Relaxed structures: Si2P2S

Films of Si2P2S with (010) faces were cut to different thicknesses. Each has the bulk's composition, and bare surfaces. Indices refer to the conventional cell of the ordered crystal (Cmc21). The in-plane lattice was held at the bulk's, and all atoms relaxed.

The (010) surface of Si2P2S (Cmc21), 6.3 Å film, relaxed in PBEsol (GPAW):
20
Lattice="10.5863 0 0 0 5.9022 0 0 0 17.241" pbc="T T F"
S 0 0.808 6.575
S 5.293 3.76 6.574
P 3.729 0.921 7.262
P 6.857 0.921 7.262
P 1.565 3.871 7.261
P 9.022 3.871 7.261
Si 1.612 1.605 7.769
Si 8.975 1.605 7.769
Si 3.681 4.556 7.768
Si 6.905 4.556 7.768
Si 3.681 1.605 9.473
Si 6.905 1.605 9.473
Si 1.612 4.556 9.472
Si 8.975 4.556 9.472
P 1.565 0.92 9.98
P 9.022 0.92 9.98
P 3.729 3.872 9.979
P 6.857 3.872 9.979
S 5.293 0.809 10.667
S 0 3.759 10.666

The (010) surface of Si2P2S (Cmc21), 9.4 Å film, relaxed in PBEsol (GPAW):
30
Lattice="10.5863 0 0 0 5.9022 0 0 0 20.371" pbc="T T F"
P 1.698 3.885 6.435
P 8.888 3.885 6.435
S 5.293 3.843 6.583
S 0 0.616 6.918
Si 1.714 1.887 7.111
Si 8.873 1.887 7.111
P 3.655 0.859 7.54
P 6.931 0.859 7.54
Si 3.492 4.454 7.629
Si 7.095 4.454 7.629
S 0 3.794 9.575
Si 3.574 1.552 9.696
Si 7.012 1.552 9.696
P 3.682 3.83 9.805
P 6.905 3.83 9.805
P 1.612 0.879 10.566
P 8.975 0.879 10.566
Si 1.719 4.503 10.675
Si 8.867 4.503 10.675
S 5.293 0.843 10.796
Si 1.801 1.503 12.742
Si 8.785 1.503 12.742
P 1.638 3.81 12.831
P 8.948 3.81 12.831
Si 3.579 4.838 13.259
Si 7.007 4.838 13.259
S 5.293 3.567 13.453
S 0 0.892 13.788
P 3.595 0.934 13.936
P 6.991 0.934 13.936

The (010) surface of Si2P2S (Cmc21), 12.5 Å film, relaxed in PBEsol (GPAW):
40
Lattice="10.5863 0 0 0 5.9022 0 0 0 23.501" pbc="T T F"
P 1.694 3.903 6.395
P 8.892 3.903 6.395
S 5.293 3.852 6.6
S 0 0.631 6.906
Si 1.71 1.907 7.071
Si 8.876 1.907 7.071
P 3.633 0.867 7.537
P 6.954 0.867 7.537
Si 3.47 4.462 7.619
Si 7.116 4.462 7.619
Si 3.563 1.572 9.685
Si 7.023 1.572 9.685
S 0 3.796 9.661
P 3.674 3.84 9.789
P 6.913 3.84 9.789
P 1.63 0.883 10.615
P 8.957 0.883 10.615
S 5.293 0.788 10.706
Si 1.744 4.508 10.728
Si 8.842 4.508 10.728
Si 1.744 1.557 12.773
Si 8.842 1.557 12.773
S 5.293 3.74 12.795
P 1.63 3.834 12.886
P 8.957 3.834 12.886
P 3.674 0.889 13.712
P 6.913 0.889 13.712
S 0 0.844 13.84
Si 3.563 4.523 13.816
Si 7.023 4.523 13.816
Si 3.47 1.511 15.881
Si 7.116 1.511 15.881
P 3.633 3.818 15.964
P 6.954 3.818 15.964
Si 1.71 4.858 16.43
Si 8.876 4.858 16.43
S 0 3.582 16.595
S 5.293 0.901 16.901
P 1.694 0.952 17.106
P 8.892 0.952 17.106
